Relaxed structures: HfTaTe4

Sheets with different numbers of (001) layers were taken from layered HfTaTe4, stacked as in the bulk. Indices refer to the conventional cell of the ordered crystal (P2/m). On the hexagonal axes of the simpler crystal in which Hf and Ta aren't told apart, (001) is of the type {0001}. Each sheet stands free in vacuum, and its atoms and in-plane lattice relaxed.

HfTaTe4 (P2/m), relaxed in r2SCAN+rVV10 (VASP):
{"group": "P2/m", "cell": {"a": 6.638, "b": 3.826, "c": 6.823, "beta": 90.01}, "sites": [["Hf", "1a", 0, 0, 0], ["Ta", "1e", 0.5, 0.5, 0], ["Te", "2m", 0.3385, 0, 0.7413], ["Te", "2n", 0.1724, 0.5, 0.2623]]}

A sheet of HfTaTe4 (P2/m), 1 layer, relaxed in r2SCAN+rVV10 (VASP):
6
Lattice="6.6355 0 0 0 3.8208 0 0 0 16.6376" pbc="T T F"
Te 1.141 1.91 6.526
Te 4.387 0 6.551
Hf 0 0 8.319
Ta 3.318 1.91 8.319
Te 2.249 0 10.086
Te 5.494 1.91 10.112

A sheet of HfTaTe4 (P2/m), 2 layers, relaxed in r2SCAN+rVV10 (VASP):
12
Lattice="6.6319 0 0 0 3.8212 0 0 0 23.3783" pbc="T T F"
Te 4.372 0 6.498
Te 1.132 1.911 6.473
Hf 6.62 0 8.267
Ta 3.307 1.911 8.276
Te 2.233 0 10.034
Te 5.481 1.911 10.059
Te 4.403 0 13.344
Te 1.154 1.911 13.319
Hf 0.016 0 15.111
Ta 3.328 1.911 15.102
Te 2.263 0 16.88
Te 5.503 1.911 16.905
